Crystal record: Pb2CGe (P-4m2)

This crystal was built from Si2CGe (P-4m2; itself made from SiC by substitution) by replacing Si by Pb.

VASP relaxed the cell in r2SCAN, with PBE PAW potentials (C, Ge_d, Pb_d), a 520 eV cutoff, Gaussian smearing of 0.1 eV. That geometry also served for MS2 (GPAW) and PBE (GPAW). A copy was also relaxed with the machine-learned potential PET-OMat-S.

Computing times, on virtual CPUs of a shared Intel Xeon (Granite Rapids) server
Method | k-points | One run
r2SCAN (VASP) | 10×10×7 | not given
r2SCAN (GPAW) | 10×10×7 | 5.3 min on 2 CPUs
PBE (GPAW) | 10×10×7 | 82 s on 2 CPUs
MS2 (GPAW) | 10×10×7 | 3.6 min on 2 CPUs
PET-OMat-S | n/a | under 1 s on 1 CPU
One run is the wall time to compute the 4-atom cell from scratch, at fixed geometry with those k-points, plus any analysis of its bands, orbitals and charges, which differs between methods.

The density of states is a broadened average over interpolated bands, and can be 20% or more from the value at the Fermi level itself. The formation energy's elemental references include diamond-cubic C. The Fermi velocity is from interpolated bands, which at times puts it 10 to 20% too low.

Tetragonal, P-4m2 (No. 115), with a = 4.087 Å, c = 5.991 Å
C 1c (1/2, 1/2, 1/2)
Pb 2g (0, 1/2, 0.290)
Ge 1a (0, 0, 0)

Property | Method and value
Formation energy (eV/atom) | r2SCAN gives 0.959, PET-OMat-S gives 0.961
Volume per atom (Å³) | r2SCAN gives 25.02, PET-OMat-S gives 26.06
Bulk modulus (GPa) | PET-OMat-S gives 54
Density of states at E_F (states/eV per atom) | r2SCAN gives 0.27, MS2 gives 0.31, PBE gives 0.31
Mean Fermi velocity (10⁵ m/s) | r2SCAN gives 4.4, MS2 gives 3.9, PBE gives 3.9

It has no band gap in r2SCAN, and the states at the Fermi level are mainly Ge p and Pb p.

At 0 K, PET-OMat-S finds no imaginary vibration in a supercell of 32 atoms. In r2SCAN it is unstable against its elements.